Relaxed structures: NbW3Se6Te2

One point defect at a time was put into NbW3Se6Te2: Te-on-Se antisite (site 3 of 6); W vacancy (site 3 of 3); Li interstitial. The perfect cell has 24 atoms. Its lattice was held, and the atoms relaxed.

NbW3Se6Te2 (Pm), relaxed in r2SCAN+rVV10:
{"group": "Pm", "cell": {"a": 5.886, "b": 3.401, "c": 13.366, "beta": 90.78}, "sites": [["Nb", "1b", 0.1739, 0.5, 0.2605], ["Se", "1a", 0.3237, 0, 0.1326], ["Se", "1a", 0.3304, 0, 0.3882], ["Se", "1a", 0.6732, 0, 0.6167], ["Se", "1a", 0.679, 0, 0.8622], ["Se", "1b", 0.1706, 0.5, 0.6204], ["Se", "1b", 0.8257, 0.5, 0.3783], ["Te", "1b", 0.1801, 0.5, 0.8791], ["Te", "1b", 0.8166, 0.5, 0.1218], ["W", "1a", 0.3471, 0, 0.7396], ["W", "1a", 0.6425, 0, 0.2606], ["W", "1b", 0.8373, 0.5, 0.74]]}

NbW3Se6Te2 (Pm), relaxed in rVV10:
{"group": "Pm", "cell": {"a": 5.972, "b": 3.453, "c": 13.422, "beta": 90.84}, "sites": [["Nb", "1b", 0.1725, 0.5, 0.2601], ["Se", "1a", 0.3224, 0, 0.1307], ["Se", "1a", 0.3296, 0, 0.3894], ["Se", "1a", 0.6737, 0, 0.6152], ["Se", "1a", 0.6799, 0, 0.8644], ["Se", "1b", 0.1709, 0.5, 0.6189], ["Se", "1b", 0.8256, 0.5, 0.3798], ["Te", "1b", 0.1813, 0.5, 0.8814], ["Te", "1b", 0.8158, 0.5, 0.1195], ["W", "1a", 0.3477, 0, 0.7399], ["W", "1a", 0.6425, 0, 0.2603], ["W", "1b", 0.838, 0.5, 0.7404]]}

A neutral Te-on-Se antisite (site 3 of 6) in NbW3Se6Te2 (Pm), 24-atom cell, relaxed in r2SCAN+rVV10:
24
Lattice="-5.8858 3.4009 -0.0391 5.8858 3.4009 0.0391 -0.094 -3.4009 -13.3657" pbc="T T T"
Te 1.006 -1.691 -11.76
Te 1.006 1.691 -11.76
Se -1.985 0 -11.575
Se 3.909 0 -11.634
Nb -1.075 -1.767 -9.916
W -3.908 0 -9.927
W 2.073 0 -9.902
Nb -1.075 1.767 -9.916
Se -4.909 1.725 -8.364
Se -1.994 0 -8.265
Se 0.977 1.676 -8.325
Se -1.996 3.401 -8.171
Te 1.882 3.401 -5.282
Se 1.882 0 -5.068
Se -1.047 1.701 -5.039
Se 4.839 1.7 -5
W 0.91 1.674 -3.422
W -2.074 3.401 -3.45
W 3.843 3.401 -3.409
W 0.91 5.127 -3.422
Se -4.009 3.401 -1.816
Se 1.87 3.401 -1.826
Te -1.083 1.707 -1.569
Te -1.083 5.095 -1.569

A neutral Te-on-Se antisite (site 3 of 6) in NbW3Se6Te2 (Pm), 24-atom cell, relaxed in rVV10:
24
Lattice="-5.9721 3.4531 -0.042 5.9721 3.4531 0.042 -0.1017 -3.4531 -13.4216" pbc="T T T"
Te 1.022 -1.724 -11.834
Te 1.022 1.724 -11.834
Se -2.006 0 -11.689
Se 3.969 0 -11.674
Nb -1.094 -1.745 -9.965
W -3.916 0 -9.978
Nb -1.094 1.745 -9.965
W 2.083 0 -9.942
Se -4.985 1.736 -8.389
Se -2.015 0 -8.251
Se 0.987 1.718 -8.347
Se -2.02 3.453 -8.219
Te 1.899 3.453 -5.321
Se 1.901 0 -5.109
Se -1.071 1.727 -5.08
Se 4.901 1.726 -5.038
W -2.112 3.453 -3.461
W 0.914 1.699 -3.43
W 3.89 3.453 -3.416
W 0.914 5.208 -3.43
Se -4.076 3.453 -1.795
Se 1.886 3.453 -1.803
Te -1.11 1.732 -1.545
Te -1.11 5.174 -1.545

A neutral W vacancy (site 3 of 3) in NbW3Se6Te2 (Pm), 24-atom cell, relaxed in r2SCAN+rVV10:
23
Lattice="-5.8858 3.4009 -0.0391 5.8858 3.4009 0.0391 -0.094 -3.4009 -13.3657" pbc="T T T"
Te 1.043 -1.691 -11.732
Te 1.043 1.691 -11.732
Se 3.952 0 -11.592
Se -1.957 0 -11.524
Nb -1.034 -1.763 -9.874
W -3.88 0 -9.889
W 2.103 0 -9.871
Nb -1.034 1.763 -9.874
Se -4.871 1.726 -8.325
Se 1.014 1.675 -8.286
Se -1.969 0 -8.223
Se -1.962 3.401 -8.135
Se 1.589 3.401 -5.297
Se 1.762 0 -5.115
Se -1.209 1.606 -4.919
Se 4.677 1.795 -4.88
W -2.113 3.401 -3.581
W 0.903 1.812 -3.506
W 0.903 4.99 -3.506
Se 2.16 3.401 -2.059
Se -4.098 3.401 -1.96
Te -0.982 1.947 -1.527
Te -0.982 4.855 -1.527

A neutral W vacancy (site 3 of 3) in NbW3Se6Te2 (Pm), 24-atom cell, relaxed in rVV10:
23
Lattice="-5.9721 3.4531 -0.042 5.9721 3.4531 0.042 -0.1017 -3.4531 -13.4216" pbc="T T T"
Te 1.06 -1.72 -11.808
Te 1.06 1.72 -11.808
Se 4.013 0 -11.655
Se -1.981 0 -11.603
Nb -1.047 -1.777 -9.918
W -3.923 0 -9.932
W 2.128 0 -9.914
Nb -1.047 1.777 -9.918
Se -4.945 1.748 -8.342
Se 1.027 1.705 -8.3
Se -1.992 0 -8.229
Se -1.989 3.453 -8.156
Se 1.62 3.453 -5.337
Se 1.781 0 -5.159
Se -1.231 1.629 -4.963
Se 4.741 1.825 -4.921
W -2.15 3.453 -3.597
W 0.908 1.838 -3.519
W 0.908 5.068 -3.519
Se 2.17 3.453 -2.025
Se -4.164 3.453 -1.945
Te -1.017 1.951 -1.513
Te -1.017 4.955 -1.513

A neutral Li interstitial in NbW3Se6Te2 (Pm), 24-atom cell, relaxed in r2SCAN+rVV10 (doubtful: the cells may differ in a second way, such as a distortion that only some of them made, so their differences needn't come from the stated change):
25
Lattice="-5.8858 3.4009 -0.0391 5.8858 3.4009 0.0391 -0.094 -3.4009 -13.3657" pbc="T T T"
Li 3.782 -0.918 -13.007
Te 0.403 -0.918 -11.589
Te 0.417 2.483 -11.573
Se -2.609 0.75 -11.386
Se 3.277 0.815 -11.347
Nb -1.616 -0.918 -9.709
W -4.52 0.797 -9.731
W 1.365 0.768 -9.691
Nb -1.643 2.483 -9.719
Se 0.374 -0.918 -8.09
Se -2.611 0.783 -8.057
Se 0.366 2.483 -8.115
Se 3.275 0.782 -8.018
Se -3.554 2.483 -5.164
Se -0.585 0.785 -5.094
Se 2.333 2.483 -5.111
Se -0.585 4.181 -5.094
W 1.39 0.769 -3.471
W -1.633 2.483 -3.511
W 4.274 2.483 -3.477
W 1.39 4.197 -3.471
Se -3.555 2.483 -1.861
Se 2.33 2.483 -1.85
Te -0.619 0.796 -1.651
Te -0.619 4.171 -1.651

A neutral Li interstitial in NbW3Se6Te2 (Pm), 24-atom cell, relaxed in rVV10 (doubtful: the cells may differ in a second way, such as a distortion that only some of them made, so their differences needn't come from the stated change):
25
Lattice="-5.9721 3.4531 -0.042 5.9721 3.4531 0.042 -0.1017 -3.4531 -13.4216" pbc="T T T"
Li 3.805 -0.932 -13.07
Te 0.417 -0.932 -11.67
Te 0.429 2.521 -11.653
Se -2.641 0.757 -11.461
Se 3.331 0.833 -11.419
Nb -1.628 -0.932 -9.757
W -4.583 0.81 -9.777
Nb -1.662 2.521 -9.769
W 1.389 0.779 -9.735
Se 0.383 -0.932 -8.104
Se -2.642 0.794 -8.079
Se 0.372 2.521 -8.132
Se 3.331 0.795 -8.037
Se -3.617 2.521 -5.206
Se -0.603 0.797 -5.132
Se 2.359 2.521 -5.146
Se -0.603 4.245 -5.132
W 1.401 0.778 -3.478
W -1.669 2.521 -3.521
W 4.329 2.521 -3.483
W 1.401 4.264 -3.478
Se -3.618 2.521 -1.836
Se 2.352 2.521 -1.829
Te -0.639 0.811 -1.626
Te -0.639 4.231 -1.626
